Crystal record: ScIn2AlN4 (Fmmm)

This crystal was modelled from ScIn2AlN4 (Pmmm; itself made from ScN by substitution) by rearranging the Sc and In atoms into a pattern of space group Fmmm.

The geometry is from PBE (420 eV cutoff) under symmetry constraints. Single-point runs followed with the hybrid PBE0. Values from the machine-learned potential PET-OMat-S follow a separate relaxation.

Computing times, on virtual CPUs of a shared Intel Xeon (Granite Rapids) server
Method | k-points | One run
PBE | 5×5×5 | 1.7 min on 1 CPU
r2SCAN+D3(BJ)-ATM | 5×5×5 | 63 s on 1 CPU
PBE0 | 3×3×3 | 4.6 min on 1 CPU
PET-OMat-S | n/a | under 1 s on 1 CPU
One run is the wall time to compute the 16-atom cell from scratch, at fixed geometry with those k-points, plus any analysis of its bands, orbitals and charges, which differs between methods.

The PBE0 k-mesh misses a band edge, which was reached by a step of 0.16 eV along the PBE bands.

data_ScIn2AlN4
_symmetry_space_group_name_H-M 'Fmmm'
_symmetry_Int_Tables_number 69
_cell_length_a 6.334
_cell_length_b 9.066
_cell_length_c 12.913
_cell_angle_alpha 90
_cell_angle_beta 90
_cell_angle_gamma 90
loop_
_atom_site_label
_atom_site_fract_x
_atom_site_fract_y
_atom_site_fract_z
N1 0.2602 0 0
N2 0 0.2528 0.1095
N3 0.25 0 0.25
Al1 0.25 0.25 0
In1 0.25 0.25 0.25
Sc1 0 0 0.3799
In2 0 0 0.1204

Property | PBE | PBE0 | PET-OMat-S
Band gap (eV) | 0.91 | 2.68 | n/a
Formation energy (eV/atom) | −0.470 | n/a | −0.550
Volume per atom (Å³) | 11.59 | n/a | 11.60
Bulk modulus (GPa) | n/a | n/a | 176

In PBE the gap is nearly direct in this ordered cell; the valence edge is mainly N p; the conduction edge is mainly In s and N s. r2SCAN+D3(BJ)-ATM in a DFT program disagrees on the formation energy, giving −0.792 eV/atom.

At 0 K, PBE finds it unstable, with imaginary vibration at the zone centre (down to 170i cm⁻¹). In PBE another ordering, of space group Pmm2, lies 4 meV/atom lower.